Relaxed structures: HfTiN2O

Biaxial strain was applied to HfTiN2O in the (110) plane. Positive strain is tensile. The atoms and the rest of the lattice relaxed, so that the only stress is the imposed one.

HfTiN2O (I4mm), relaxed in BLYP+U (our DFT code):
{"group": "I4mm", "cell": {"a": 3.943, "c": 10.582}, "sites": [["Hf", "2a", 0, 0, 0.9962], ["N", "4b", 0, 0.5, 0.0725], ["O", "2a", 0, 0, 0.8082], ["Ti", "2a", 0, 0, 0.6369]]}

HfTiN2O (I4mm), -1.6% biaxial strain in the (110) plane, relaxed in r2SCAN (our DFT code):
{"group": "Fmm2", "cell": {"a": 5.403, "b": 5.538, "c": 10.235}, "sites": [["Hf", "4a", 0, 0, 0.0062], ["N", "8b", 0.25, 0.25, 0.0823], ["O", "4a", 0, 0, 0.8162], ["Ti", "4a", 0, 0, 0.6434]]}

HfTiN2O (I4mm), -1.6% biaxial strain in the (110) plane, relaxed in PBEsol (VASP):
{"group": "Fmm2", "cell": {"a": 5.379, "b": 5.518, "c": 10.197}, "sites": [["Hf", "4a", 0, 0, 0.0064], ["N", "8b", 0.25, 0.25, 0.0824], ["O", "4a", 0, 0, 0.8164], ["Ti", "4a", 0, 0, 0.6428]]}

HfTiN2O (I4mm), -1.6% biaxial strain in the (110) plane, relaxed in BLYP+U (our DFT code):
{"group": "Fmm2", "cell": {"a": 5.487, "b": 5.622, "c": 10.413}, "sites": [["Hf", "4a", 0, 0, 0.0059], ["N", "8b", 0.25, 0.25, 0.0817], ["O", "4a", 0, 0, 0.8169], ["Ti", "4a", 0, 0, 0.6443]]}

HfTiN2O (I4mm), -0.8% biaxial strain in the (110) plane, relaxed in r2SCAN (our DFT code):
{"group": "Fmm2", "cell": {"a": 5.447, "b": 5.514, "c": 10.318}, "sites": [["Hf", "4a", 0, 0, 0.0058], ["N", "8b", 0.25, 0.25, 0.0822], ["O", "4a", 0, 0, 0.8162], ["Ti", "4a", 0, 0, 0.6442]]}

HfTiN2O (I4mm), -0.8% biaxial strain in the (110) plane, relaxed in PBEsol (VASP):
{"group": "Fmm2", "cell": {"a": 5.422, "b": 5.492, "c": 10.28}, "sites": [["Hf", "4a", 0, 0, 0.006], ["N", "8b", 0.25, 0.25, 0.0822], ["O", "4a", 0, 0, 0.8165], ["Ti", "4a", 0, 0, 0.6436]]}

HfTiN2O (I4mm), -0.8% biaxial strain in the (110) plane, relaxed in BLYP+U (our DFT code):
{"group": "Fmm2", "cell": {"a": 5.532, "b": 5.599, "c": 10.498}, "sites": [["Hf", "4a", 0, 0, 0.0055], ["N", "8b", 0.25, 0.25, 0.0815], ["O", "4a", 0, 0, 0.8169], ["Ti", "4a", 0, 0, 0.6451]]}

HfTiN2O (I4mm), +0.8% biaxial strain in the (110) plane, relaxed in r2SCAN (our DFT code):
{"group": "Fmm2", "cell": {"a": 5.469, "b": 5.535, "c": 10.485}, "sites": [["Hf", "4a", 0, 0, 0.0039], ["N", "8b", 0.25, 0.25, 0.427], ["O", "4a", 0, 0, 0.1925], ["Ti", "4a", 0, 0, 0.3633]]}

HfTiN2O (I4mm), +0.8% biaxial strain in the (110) plane, relaxed in PBEsol (VASP):
{"group": "Fmm2", "cell": {"a": 5.442, "b": 5.51, "c": 10.446}, "sites": [["Hf", "4a", 0, 0, 0.0037], ["N", "8b", 0.25, 0.25, 0.427], ["O", "4a", 0, 0, 0.1922], ["Ti", "4a", 0, 0, 0.3638]]}

HfTiN2O (I4mm), +0.8% biaxial strain in the (110) plane, relaxed in BLYP+U (our DFT code):
{"group": "Fmm2", "cell": {"a": 5.555, "b": 5.621, "c": 10.667}, "sites": [["Hf", "4a", 0, 0, 0.0042], ["N", "8b", 0.25, 0.25, 0.4277], ["O", "4a", 0, 0, 0.1918], ["Ti", "4a", 0, 0, 0.3624]]}

HfTiN2O (I4mm), +1.6% biaxial strain in the (110) plane, relaxed in r2SCAN (our DFT code):
{"group": "Fmm2", "cell": {"a": 5.447, "b": 5.579, "c": 10.568}, "sites": [["Hf", "4a", 0, 0, 0.0042], ["N", "8b", 0.25, 0.25, 0.4272], ["O", "4a", 0, 0, 0.1925], ["Ti", "4a", 0, 0, 0.3626]]}

HfTiN2O (I4mm), +1.6% biaxial strain in the (110) plane, relaxed in PBEsol (VASP):
{"group": "Fmm2", "cell": {"a": 5.419, "b": 5.554, "c": 10.528}, "sites": [["Hf", "4a", 0, 0, 0.0041], ["N", "8b", 0.25, 0.25, 0.4272], ["O", "4a", 0, 0, 0.1921], ["Ti", "4a", 0, 0, 0.3631]]}

HfTiN2O (I4mm), +1.6% biaxial strain in the (110) plane, relaxed in BLYP+U (our DFT code):
{"group": "Fmm2", "cell": {"a": 5.535, "b": 5.666, "c": 10.752}, "sites": [["Hf", "4a", 0, 0, 0.0045], ["N", "8b", 0.25, 0.25, 0.4279], ["O", "4a", 0, 0, 0.1917], ["Ti", "4a", 0, 0, 0.3617]]}

HfTiN2O (I4mm), +1.6% biaxial strain in the (110) plane, other dimensions held, relaxed in r2SCAN (our DFT code):
{"group": "Fmm2", "cell": {"a": 5.491, "b": 5.579, "c": 10.568}, "sites": [["Hf", "4a", 0, 0, 0.0038], ["N", "8b", 0.25, 0.25, 0.4273], ["O", "4a", 0, 0, 0.1925], ["Ti", "4a", 0, 0, 0.3628]]}

HfTiN2O (I4mm), +1.6% biaxial strain in the (110) plane, other dimensions held, relaxed in PBEsol (VASP):
{"group": "Fmm2", "cell": {"a": 5.466, "b": 5.554, "c": 10.528}, "sites": [["Hf", "4a", 0, 0, 0.0037], ["N", "8b", 0.25, 0.25, 0.4273], ["O", "4a", 0, 0, 0.1921], ["Ti", "4a", 0, 0, 0.3633]]}

HfTiN2O (I4mm), +1.6% biaxial strain in the (110) plane, other dimensions held, relaxed in BLYP+U (our DFT code):
{"group": "Fmm2", "cell": {"a": 5.577, "b": 5.666, "c": 10.752}, "sites": [["Hf", "4a", 0, 0, 0.0042], ["N", "8b", 0.25, 0.25, 0.428], ["O", "4a", 0, 0, 0.1917], ["Ti", "4a", 0, 0, 0.3618]]}
